Relaxed structures: YInN2

Biaxial strain was applied to YInN2 in the (001) plane. Positive strain is tensile. The atoms and the rest of the lattice relaxed, so that the only stress is the imposed one.

YInN2 (P4/nmm), -0.75% biaxial strain in the (001) plane, relaxed in PBE:
{"group": "P4/nmm", "origin": 2, "cell": {"a": 3.418, "c": 9.475}, "sites": [["In", "2c", 0.25, 0.25, 0.8787], ["N", "2c", 0.25, 0.25, 0.117], ["N", "2c", 0.25, 0.25, 0.625], ["Y", "2c", 0.25, 0.25, 0.367]]}

YInN2 (P4/nmm), +0.75% biaxial strain in the (001) plane, relaxed in PBE:
{"group": "P4/nmm", "origin": 2, "cell": {"a": 3.469, "c": 9.364}, "sites": [["In", "2c", 0.25, 0.25, 0.8784], ["N", "2c", 0.25, 0.25, 0.1167], ["N", "2c", 0.25, 0.25, 0.6256], ["Y", "2c", 0.25, 0.25, 0.3665]]}

YInN2 (P4/nmm), +1.5% biaxial strain in the (001) plane, relaxed in PBE:
{"group": "P4/nmm", "origin": 2, "cell": {"a": 3.495, "c": 9.312}, "sites": [["In", "2c", 0.25, 0.25, 0.8783], ["N", "2c", 0.25, 0.25, 0.1166], ["N", "2c", 0.25, 0.25, 0.6259], ["Y", "2c", 0.25, 0.25, 0.3663]]}

YInN2 (P4/nmm), +1.5% biaxial strain in the (001) plane, other dimensions held, relaxed in PBE:
{"group": "P4/nmm", "origin": 2, "cell": {"a": 3.495, "c": 9.418}, "sites": [["In", "2c", 0.25, 0.25, 0.8788], ["N", "2c", 0.25, 0.25, 0.1167], ["N", "2c", 0.25, 0.25, 0.6258], ["Y", "2c", 0.25, 0.25, 0.3663]]}
